Relaxed structures: CCl4

In CCl4, every C atom was replaced by Si, Ge or Pb. Each began in the structure of CCl4, and the atoms and the lattice relaxed within its symmetry.

CCl4 (I-42m), relaxed in rVV10 (our DFT code):
{"group": "I-42m", "cell": {"a": 5.27, "c": 8.654}, "sites": [["C", "2a", 0, 0, 0], ["Cl", "8i", 0.196, 0.196, 0.8802]]}

CCl4 (I-42m), relaxed in r2SCAN+D3(BJ) (our DFT code):
{"group": "I-42m", "cell": {"a": 5.392, "c": 8.657}, "sites": [["C", "2a", 0, 0, 0], ["Cl", "8i", 0.1896, 0.1896, 0.8816]]}

CCl4 (I-42m), relaxed in vdW-DF-cx (VASP):
{"group": "I-42m", "cell": {"a": 5.452, "c": 8.775}, "sites": [["C", "2a", 0, 0, 0], ["Cl", "8i", 0.1881, 0.1881, 0.883]]}

CCl4 (I-42m), relaxed in SCAN+rVV10 (VASP):
{"group": "I-42m", "cell": {"a": 5.368, "c": 8.442}, "sites": [["C", "2a", 0, 0, 0], ["Cl", "8i", 0.1895, 0.1895, 0.879]]}

CCl4 (I-42m), relaxed in LDA (CP2K):
{"group": "I-42m", "cell": {"a": 5.104, "c": 8.384}, "sites": [["C", "2a", 0, 0, 0], ["Cl", "8i", 0.1991, 0.1991, 0.8779]]}

SiCl4 (I-42m), relaxed in HSE06+D3 (VASP):
{"group": "I-42m", "cell": {"a": 5.575, "c": 10.169}, "sites": [["Cl", "8i", 0.2086, 0.2086, 0.8853], ["Si", "2a", 0, 0, 0]]}

SiCl4 (I-42m), relaxed in rVV10 (our DFT code):
{"group": "I-42m", "cell": {"a": 5.282, "c": 9.802}, "sites": [["Cl", "8i", 0.2228, 0.2228, 0.879], ["Si", "2a", 0, 0, 0]]}

SiCl4 (I-42m), relaxed in r2SCAN+D3(BJ) (our DFT code):
{"group": "I-42m", "cell": {"a": 5.363, "c": 9.857}, "sites": [["Cl", "8i", 0.2172, 0.2172, 0.8811], ["Si", "2a", 0, 0, 0]]}

SiCl4 (I-42m), relaxed in SCAN+rVV10 (VASP):
{"group": "I-42m", "cell": {"a": 5.287, "c": 9.738}, "sites": [["Cl", "8i", 0.2198, 0.2198, 0.8798], ["Si", "2a", 0, 0, 0]]}

SiCl4 (I-42m), relaxed in LDA (CP2K):
{"group": "I-42m", "cell": {"a": 5.094, "c": 9.556}, "sites": [["Cl", "8i", 0.2275, 0.2275, 0.8771], ["Si", "2a", 0, 0, 0]]}

GeCl4 (I-42m), relaxed in HSE06+D3 (VASP):
{"group": "I-42m", "cell": {"a": 5.605, "c": 10.396}, "sites": [["Cl", "8i", 0.2168, 0.2168, 0.8821], ["Ge", "2a", 0, 0, 0]]}

GeCl4 (I-42m), relaxed in rVV10 (our DFT code):
{"group": "I-42m", "cell": {"a": 5.286, "c": 10.036}, "sites": [["Cl", "8i", 0.2337, 0.2337, 0.8746], ["Ge", "2a", 0, 0, 0]]}

GeCl4 (I-42m), relaxed in r2SCAN+D3(BJ) (our DFT code):
{"group": "I-42m", "cell": {"a": 5.387, "c": 10.058}, "sites": [["Cl", "8i", 0.2258, 0.2258, 0.8775], ["Ge", "2a", 0, 0, 0]]}

GeCl4 (I-42m), relaxed in SCAN+rVV10 (VASP):
{"group": "I-42m", "cell": {"a": 5.325, "c": 9.91}, "sites": [["Cl", "8i", 0.2282, 0.2282, 0.8757], ["Ge", "2a", 0, 0, 0]]}

GeCl4 (I-42m), relaxed in LDA (CP2K):
{"group": "I-42m", "cell": {"a": 5.119, "c": 9.73}, "sites": [["Cl", "8i", 0.235, 0.235, 0.8735], ["Ge", "2a", 0, 0, 0]]}

PbCl4 (I-42m), relaxed in HSE06+D3 (VASP):
{"group": "I-42m", "cell": {"a": 5.601, "c": 11.126}, "sites": [["Cl", "8i", 0.243, 0.243, 0.8745], ["Pb", "2a", 0, 0, 0]]}

PbCl4 (I-42m), relaxed in rVV10 (our DFT code):
{"group": "I-42m", "cell": {"a": 5.251, "c": 10.765}, "sites": [["Cl", "8i", 0.2346, 0.2346, 0.3651], ["Pb", "2a", 0, 0, 0]]}

PbCl4 (I-42m), relaxed in r2SCAN+D3(BJ) (our DFT code):
{"group": "I-42m", "cell": {"a": 5.335, "c": 10.814}, "sites": [["Cl", "8i", 0.2437, 0.2437, 0.3689], ["Pb", "2a", 0, 0, 0]]}

PbCl4 (I-42m), relaxed in vdW-DF-cx (VASP):
{"group": "I-42m", "cell": {"a": 5.416, "c": 10.955}, "sites": [["Cl", "8i", 0.2451, 0.2451, 0.369], ["Pb", "2a", 0, 0, 0]]}

PbCl4 (I-42m), relaxed in SCAN+rVV10 (VASP):
{"group": "I-42m", "cell": {"a": 5.241, "c": 10.729}, "sites": [["Cl", "8i", 0.24, 0.24, 0.3676], ["Pb", "2a", 0, 0, 0]]}

PbCl4 (I-42m), relaxed in LDA (CP2K):
{"group": "I-42m", "cell": {"a": 5.081, "c": 10.42}, "sites": [["Cl", "8i", 0.2364, 0.2364, 0.3648], ["Pb", "2a", 0, 0, 0]]}
